Ag2MgSnS3Se (Cm)

Ag2MgSnS3Se was modelled from Ag2HgSnS3Se (Cm) by replacing Hg by Mg.

How was it computed?
Our DFT code relaxed the cell in r2SCAN, with our DFT code's soft PAW datasets, plane waves to 500 eV, Gaussian smearing of 0.02 eV. That geometry also served for G0W0@HSE06 (VASP). A copy was also relaxed with PBEsol (our DFT code).

Computing times, on virtual CPUs of a shared AMD EPYC server
Method | k-points | One run
r2SCAN (our DFT code) | 5×5×4 | 84 s on 1 CPU
r2SCAN (VASP) | 5×5×4 | not given
PBEsol (our DFT code) | 5×5×4 | 50 s on 1 CPU
r2SCAN0 (VASP) | 3×3×2 | not given
HSE06 (our DFT code) | 3×3×2 | 67 s on 1 CPU
G0W0@HSE06 (VASP) | 3×3×2 | not given
evGW0@r2SCAN (VASP) | 3×3×2 | not given
One run is the wall time to compute the 8-atom cell from scratch, at fixed geometry with those k-points, plus any analysis of its bands, orbitals and charges, which differs between methods. Semilocal runs correct the energies, forces and stresses of r2SCAN0 (VASP) and HSE06 (our DFT code) for a coarse k-mesh, and a single run's time leaves them out.

The G0W0@HSE06 gap is rough, as its basis and k-mesh aren't fully converged. The formation energy's elemental references include the S8 molecule.

Where are the atoms?
The crystal is monoclinic (Cm). Its primitive cell in extended XYZ format, in Å:
8
Lattice="-4.0175 -2.3295 3.341 4.0175 -2.3295 3.341 0 7.2794 0.113" pbc="T T T"
S 0 1.42 0.981
S 2.054 2.535 4.267
S -2.054 2.535 4.267
Se 0 -1.039 4.265
Ag -2.162 4.941 3.463
Ag 2.162 4.941 3.463
Sn 0 3.684 0.118
Mg 0 1.43 3.445

What does the calculation predict?
Band gap (eV): r2SCAN gives 0.81, G0W0@HSE06 gives 1.83, PBEsol gives 0.28
Formation energy (eV/atom): r2SCAN gives −0.649, PBEsol gives −0.518
Volume per atom (Å³): r2SCAN gives 24.69, PBEsol gives 24.04
Bulk modulus (GPa): PBEsol gives 58
Harmonic-mean electron mass (m_e): r2SCAN gives 0.175
Harmonic-mean hole mass (m_e): r2SCAN gives 0.44

In r2SCAN the gap is direct; the valence edge is mainly S p, Se p and Ag d. The self-consistent evGW0@r2SCAN in the program VASP gives a band gap of 1.64 eV. r2SCAN0 typically makes a semiconductor's gap 0.7 eV too wide. The hybrid r2SCAN0 in the program VASP disagrees on the band gap, giving 2.46 eV.

What is known of its stability?
At 0 K, r2SCAN finds no imaginary vibration at the zone centre.